Computed properties of Pd2AgHg (P4/mmm)

This crystal was derived from Pd2AgZn (P4/mmm) by replacing Zn by Hg.

The geometry is from r2SCAN (our DFT code, 500 eV cutoff) under symmetry constraints. Single-point runs followed with RPA@r2SCAN (VASP). Values from the hybrid HSE06 (our DFT code) and PBEsol (our DFT code) follow a separate relaxation.

Computing times, on virtual CPUs of a shared AMD EPYC server
Method | k-points | One run
r2SCAN (our DFT code) | 12×12×5 | 37 s on 1 CPU
r2SCAN (VASP) | 12×12×5 | not given
PBEsol (our DFT code) | 12×12×5 | 20 s on 1 CPU
HSE12s (our DFT code) | 11×11×5 | 40 s on 4 CPUs
HSE06 (our DFT code) | 11×11×5 | 37 s on 4 CPUs
RPA@r2SCAN (VASP) | n/a | not given
One run is the wall time to compute the 4-atom cell from scratch, at fixed geometry with those k-points, plus any analysis of its bands, orbitals and charges, which differs between methods. The RPA's time for a cell covers about twenty starts of its program, on the primitive cell and several k-meshes, which count as one run.

The cell's proportions changed by 24% as it relaxed. The RPA's numerical error is about 5 meV per atom in a crystal with a clear gap and 15 in one without, or at times three times that, so it doesn't resolve smaller differences. HSE06 tends to make a metal's bands too wide and its moments too large, so a GGA is often nearer to measurement. The density of states is a broadened average over interpolated bands, and can be 20% or more from the value at the Fermi level itself.

The crystal is tetragonal (P4/mmm). Its primitive cell in POSCAR format:
Pd2AgHg
1.0
3.2826 0 0
0 3.2826 0
0 0 6.2304
Hg Pd Ag
1 2 1
Direct
0.5 0.5 0.5
0 0 0.2478
0 0 0.7522
0.5 0.5 0

Formation energy (eV/atom): r2SCAN gives −0.173, HSE06 gives −0.282, PBEsol gives −0.161, RPA@r2SCAN gives −0.202
Volume per atom (Å³): r2SCAN gives 16.78, HSE06 gives 16.90, PBEsol gives 16.26
Density of states within 0.4 eV of E_F (states/eV per atom): r2SCAN gives 0.25, HSE06 gives 0.21, PBEsol gives 0.26

It has no band gap in r2SCAN. It has none in HSE12s or HSE06 either.

At 0 K, the machine-learned potential MACE-MPA-0 finds it unstable against strain.